Relaxed structures: RbKN6

In RbKN6, every N atom was replaced by P or As. Each began in the structure of RbKN6, and the atoms and the lattice relaxed within its symmetry.

RbKN6 (I422), relaxed in PBEsol (VASP):
{"group": "I422", "cell": {"a": 6.173, "c": 7.269}, "sites": [["K", "2b", 0, 0, 0.5], ["N", "4d", 0, 0.5, 0.25], ["N", "8j", 0.1358, 0.3642, 0.75], ["Rb", "2a", 0, 0, 0]]}
